Relaxed structures: ScSi2TaO8

In ScSi2TaO8, one Si atom in 6 (site 1 of 2) was replaced by Ge, In or Sb. All runs used one cell of 36 atoms, in which the atoms and the lattice relaxed.

Ge substituting for Si (site 1 of 2) in ScSi2TaO8 (I-4m2), 1 in 6, relaxed in r2SCAN (VASP):
{"group": "I-4m2", "cell": {"a": 6.513, "c": 17.899}, "sites": [["Ge", "2b", 0, 0, 0.5], ["O", "8i", 0, 0.1924, 0.8911], ["O", "8i", 0, 0.1927, 0.2249], ["O", "8i", 0, 0.1986, 0.5638], ["O", "8i", 0, 0.319, 0.6883], ["O", "8i", 0, 0.3193, 0.3537], ["O", "8i", 0, 0.3194, 0.0203], ["Sc", "2a", 0, 0, 0], ["Sc", "4e", 0, 0, 0.3312], ["Si", "2d", 0, 0.5, 0.75], ["Si", "4e", 0, 0, 0.1667], ["Si", "4f", 0, 0.5, 0.0832], ["Ta", "2c", 0, 0.5, 0.25], ["Ta", "4f", 0, 0.5, 0.5855]]}

Ge substituting for Si (site 1 of 2) in ScSi2TaO8 (I-4m2), 1 in 6, relaxed in PBEsol (VASP):
{"group": "I-4m2", "cell": {"a": 6.509, "c": 17.88}, "sites": [["Ge", "2b", 0, 0, 0.5], ["O", "8i", 0, 0.1925, 0.8918], ["O", "8i", 0, 0.1929, 0.2255], ["O", "8i", 0, 0.198, 0.5644], ["O", "8i", 0, 0.3185, 0.6876], ["O", "8i", 0, 0.3189, 0.3531], ["O", "8i", 0, 0.319, 0.0196], ["Sc", "2a", 0, 0, 0], ["Sc", "4e", 0, 0, 0.3312], ["Si", "2d", 0, 0.5, 0.75], ["Si", "4e", 0, 0, "1/6"], ["Si", "4f", 0, 0.5, 0.0832], ["Ta", "2c", 0, 0.5, 0.25], ["Ta", "4f", 0, 0.5, 0.5853]]}

In substituting for Si (site 1 of 2) in ScSi2TaO8 (I-4m2), 1 in 6, relaxed in r2SCAN (VASP):
{"group": "I-4m2", "cell": {"a": 6.51, "c": 18.64}, "sites": [["In", "2b", 0, 0, 0.5], ["O", "8i", 0, 0.1926, 0.887], ["O", "8i", 0, 0.1937, 0.2251], ["O", "8i", 0, 0.2162, 0.5728], ["O", "8i", 0, 0.3131, 0.0269], ["O", "8i", 0, 0.3164, 0.6931], ["O", "8i", 0, 0.3197, 0.3524], ["Sc", "2a", 0, 0, 0], ["Sc", "4e", 0, 0, 0.3313], ["Si", "2d", 0, 0.5, 0.75], ["Si", "4e", 0, 0, 0.1686], ["Si", "4f", 0, 0.5, 0.0852], ["Ta", "2c", 0, 0.5, 0.25], ["Ta", "4f", 0, 0.5, 0.5978]]}

In substituting for Si (site 1 of 2) in ScSi2TaO8 (I-4m2), 1 in 6, relaxed in PBEsol (VASP):
{"group": "I-4m2", "cell": {"a": 6.513, "c": 18.519}, "sites": [["In", "2b", 0, 0, 0.5], ["O", "8i", 0, 0.1922, 0.8882], ["O", "8i", 0, 0.1941, 0.2257], ["O", "8i", 0, 0.2137, 0.5735], ["O", "8i", 0, 0.3145, 0.0239], ["O", "8i", 0, 0.3161, 0.6921], ["O", "8i", 0, 0.3197, 0.3525], ["Sc", "2a", 0, 0, 0], ["Sc", "4e", 0, 0, 0.3315], ["Si", "2d", 0, 0.5, 0.75], ["Si", "4e", 0, 0, 0.1685], ["Si", "4f", 0, 0.5, 0.0842], ["Ta", "2c", 0, 0.5, 0.25], ["Ta", "4f", 0, 0.5, 0.596]]}

Sb substituting for Si (site 1 of 2) in ScSi2TaO8 (I-4m2), 1 in 6, spin-polarized, relaxed in r2SCAN (VASP):
{"group": "I-4m2", "cell": {"a": 6.544, "c": 18.328}, "sites": [["O", "8i", 0, 0.1923, 0.2251], ["O", "8i", 0, 0.1931, 0.8885], ["O", "8i", 0, 0.2085, 0.5729], ["O", "8i", 0, 0.3177, 0.022], ["O", "8i", 0, 0.3185, 0.6913], ["O", "8i", 0, 0.3204, 0.3531], ["Sb", "2b", 0, 0, 0.5], ["Sc", "2a", 0, 0, 0], ["Sc", "4e", 0, 0, 0.3276], ["Si", "2d", 0, 0.5, 0.75], ["Si", "4e", 0, 0, 0.1674], ["Si", "4f", 0, 0.5, 0.0833], ["Ta", "2c", 0, 0.5, 0.25], ["Ta", "4f", 0, 0.5, 0.593]]}

Sb substituting for Si (site 1 of 2) in ScSi2TaO8 (I-4m2), 1 in 6, spin-polarized, relaxed in PBEsol (VASP) (doubtful):
{"group": "I-4m2", "cell": {"a": 6.543, "c": 18.289}, "sites": [["O", "8i", 0, 0.1925, 0.2257], ["O", "8i", 0, 0.193, 0.8893], ["O", "8i", 0, 0.2082, 0.5735], ["O", "8i", 0, 0.3178, 0.0208], ["O", "8i", 0, 0.3179, 0.6907], ["O", "8i", 0, 0.32, 0.3526], ["Sb", "2b", 0, 0, 0.5], ["Sc", "2a", 0, 0, 0], ["Sc", "4e", 0, 0, 0.3276], ["Si", "2d", 0, 0.5, 0.75], ["Si", "4e", 0, 0, 0.1673], ["Si", "4f", 0, 0.5, 0.0832], ["Ta", "2c", 0, 0.5, 0.25], ["Ta", "4f", 0, 0.5, 0.5926]]}
